Relaxed structures: MnFePdNi

Films of MnFePdNi with (110) faces were cut to different thicknesses. Each has the bulk's composition, and bare surfaces. The in-plane lattice was held at the bulk's, and all atoms relaxed.

MnFePdNi (P4mm), spin-polarized, relaxed in PBEsol (GPAW):
{"group": "P4mm", "cell": {"a": 2.673, "c": 7.026}, "sites": [["Fe", "1a", 0, 0, 0.5179], ["Mn", "1a", 0, 0, 0.9815], ["Ni", "1b", 0.5, 0.5, 0.7463], ["Pd", "1b", 0.5, 0.5, 0.2543]]}

The (110) surface of MnFePdNi (P4mm), 3.8 Å film, spin-polarized, relaxed in PBEsol (GPAW):
8
Lattice="7.0228 0 0 0 3.781 0 0 0 14.888" pbc="T T F"
Mn 0.115 1.89 6.41
Pd 5.289 0 6.49
Ni 1.743 0 6.636
Fe 3.387 1.89 6.61
Fe 3.387 0 8.278
Ni 1.743 1.89 8.252
Pd 5.289 1.89 8.398
Mn 0.115 0 8.478

The (110) surface of MnFePdNi (P4mm), 5.7 Å film, spin-polarized, relaxed in PBEsol (GPAW):
12
Lattice="7.0228 0 0 0 3.781 0 0 0 16.7761" pbc="T T F"
Mn 0.175 1.89 6.308
Pd 5.239 0 6.434
Ni 1.796 0 6.696
Fe 3.328 1.89 6.689
Mn 0.057 0 8.388
Fe 3.473 0 8.388
Ni 1.646 1.89 8.388
Pd 5.351 1.89 8.388
Ni 1.796 0 10.08
Fe 3.328 1.89 10.087
Pd 5.239 0 10.342
Mn 0.175 1.89 10.468

The (110) surface of MnFePdNi (P4mm), 7.6 Å film, spin-polarized, relaxed in PBEsol (GPAW):
16
Lattice="7.0228 0 0 0 3.781 0 0 0 18.6641" pbc="T T F"
Mn 0.223 1.89 6.282
Pd 5.182 0 6.423
Ni 1.845 0 6.707
Fe 3.312 1.89 6.734
Mn 0.07 0 8.285
Pd 5.343 1.89 8.328
Ni 1.659 1.89 8.445
Fe 3.433 0 8.487
Ni 1.659 0 10.219
Fe 3.433 1.89 10.177
Pd 5.343 0 10.336
Mn 0.07 1.89 10.379
Fe 3.312 0 11.93
Ni 1.845 1.89 11.958
Pd 5.182 1.89 12.241
Mn 0.223 0 12.383
